Crystal record: Ba2MnO3 (C2/c)

The starting structure is Materials Project mp-27443.

VASP relaxed the atoms and the lattice in PBE+U, with PBE PAW potentials (O, Mn_pv, Ba_sv_GW), a 520 eV cutoff, Gaussian smearing of 0.05 eV, U = 3.9 eV on Mn d and 4×4×2 k-points along the computed cell's own vectors. r2SCAN was run once at that geometry, with no U, from the same starting spins. The spins are collinear and spin–orbit coupling is left out, so no moment has an orbital part. An atom's moment is the part within a sphere round it, so the atoms' moments needn't add up to the cell's. In a test, such moments on V to Ni lay typically 0.2 to 0.4 μB from measured ordered moments. In a test, a search of spin orders like the one below ended with antiparallel spins for three in four known antiferromagnets, and with parallel ones for seven in eight ferromagnets.

Computing times, on virtual CPUs of a shared Intel Xeon server
Method | k-points | Work | Runs | Total CPU time
PBE+U (VASP) | 4×4×2 | 1 cell of 24 atoms, relaxed | 7 | 6.2 h
r2SCAN (VASP) | 4×4×2 | 1 cell of 24 atoms, fixed geometry | 1 | 95 min
A total includes any relaxation, mostly from another method's geometry, and further runs for band edges, spin states, other properties or references, whose cells and meshes can differ.

The PBE+U formation energy is against the pure elements, each relaxed by the same method but with no U on Mn. It includes the fitted corrections of Wang et al. (2021) that the Materials Project uses: −0.687 eV for each O and −1.668 eV for each Mn. In a test on known compounds, such values lay typically 0.05 eV per atom from measured enthalpies, and over 0.18 in one case of ten. It doesn't show whether the crystal is stable against other compounds.

The crystal is monoclinic (C2/c). Its 24-atom cell in fractional coordinates:
a, b, c = 6.548, 6.548, 12.73 Å; α, β, γ = 91.64°, 91.64°, 125.54°
O 0.5535 0.3545 0.6315
O 0.3545 0.5535 0.1315
O 0.7349 0.0837 0.9685
O 0.0837 0.7349 0.4685
O 0.6334 0.844 0.3478
O 0.844 0.6334 0.8478
O 0.9239 0.123 0.5642
O 0.123 0.9239 0.0642
O 0.2293 0.2481 0.8478
O 0.2481 0.2293 0.3478
O 0.7426 0.3938 0.2271
O 0.3938 0.7426 0.7271
Mn 0.9561 0.9623 0.9321
Mn 0.9623 0.9561 0.4321
Mn 0.5152 0.5213 0.7635
Mn 0.5213 0.5152 0.2635
Ba 0.7989 0.2119 0.7476
Ba 0.2119 0.7989 0.2476
Ba 0.2655 0.6786 0.948
Ba 0.6786 0.2655 0.448
Ba 0.3645 0.5759 0.5232
Ba 0.5759 0.3645 0.0232
Ba 0.1129 0.9016 0.6724
Ba 0.9016 0.1129 0.1724

Spin moments in μB, in the same order of atoms:
PBE+U: −0.03 −0.03 0.02 0.02 0.00 0.00 0.03 0.03 0.00 0.00 −0.02 −0.02 4.44 4.44 −4.44 −4.44 0.00 0.00 0.00 0.00 0.00 0.00 0.00 0.00
r2SCAN: −0.06 −0.06 0.04 0.04 0.00 0.00 0.06 0.06 0.00 0.00 −0.04 −0.04 4.26 4.26 −4.26 −4.26 0.00 0.00 0.00 0.00 0.00 0.00 0.00 0.00

Net spin moment of the 24-atom cell: PBE+U gives 0.00 μB, r2SCAN gives 0.00 μB
Formation energy: PBE+U gives −2.623 eV/atom
Volume: PBE+U gives 18.47 Å³ per atom

In PBE+U the state given has antiparallel spins that cancel, and a gap at the computed k-points. Its spins started with sizes of 5 μB on Mn. The crystal was first relaxed from a start with parallel spins, and two other patterns of signs were then tried at that geometry. The lower lay 55 meV per atom of Mn below the first state, so it was relaxed in its turn and is the one given. The first had parallel spins, with a net moment of 20.00 μB for this cell. An order that wasn't tried may lie lower. The relaxation kept the symmetry of the atoms and their starting spins. Any distortions of under 0.02 Å were then averaged out. The crystal started in the space group Cc and ended in C2/c. That change may belong to this one state at 0 K, and need not be seen in a sample.